W2HfS2Se4 (P3m1)

W2HfS2Se4 was modelled from W2MoS2Se4 (P3m1) by replacing Mo by Hf.

VASP relaxed the cell in r2SCAN+D3(BJ), with PBE PAW potentials (S, Se, Hf_pv, W_sv), a 450 eV cutoff, Gaussian smearing of 0.1 eV. A copy was also relaxed with rev-vdW-DF2 (VASP).

Computing times, on virtual CPUs of a shared Intel Xeon server
Method | k-points | One run
r2SCAN+D3(BJ) (VASP) | 12×12×2 | not given
r2SCAN+D3(BJ) (GPAW) | 12×12×2 | 2.4 min on 8 CPUs
rev-vdW-DF2 (VASP) | 12×12×2 | not given
r2SCAN (VASP) | 12×12×2 | not given
mTASK (VASP) | 12×12×2 | not given
HSE06+D3(BJ) (VASP) | 12×12×2 | not given
One run is the wall time to compute the 9-atom cell from scratch, at fixed geometry with those k-points, plus any analysis of its bands, orbitals and charges, which differs between methods. HSE06+D3(BJ) (VASP) takes its exact exchange from every second k-point along each axis.

A machine-learned potential finds that this structure, once disturbed, distorts and gains at least 10 meV per atom. The formation energy's elemental references include the S8 molecule. The density of states is a broadened average over interpolated bands, and can be 20% or more from the value at the Fermi level itself.

Method | Formation energy (eV/atom) | Volume per atom (Å³) | Density of states at E_F (states/eV per atom)
r2SCAN+D3(BJ) | −0.869 | 21.45 | 0.10
rev-vdW-DF2 | −0.792 | 21.38 | 0.16

It has no band gap in r2SCAN+D3(BJ), and the states at the Fermi level are mainly Hf d and W d. It has none in HSE06+D3(BJ) either.

data_W2HfS2Se4
_symmetry_space_group_name_H-M 'P3m1'
_symmetry_Int_Tables_number 156
_cell_length_a 3.364
_cell_length_b 3.364
_cell_length_c 19.698
_cell_angle_alpha 90
_cell_angle_beta 90
_cell_angle_gamma 120
loop_
_atom_site_label
_atom_site_fract_x
_atom_site_fract_y
_atom_site_fract_z
S1 0.3333 0.6667 0.0802
S2 0.3333 0.6667 0.9278
Se1 0 0 0.2387
Se2 0 0 0.4054
Se3 0.3333 0.6667 0.5674
Se4 0.3333 0.6667 0.7439
Hf1 0 0 0.6557
W1 0 0 0.004
W2 0.3333 0.6667 0.322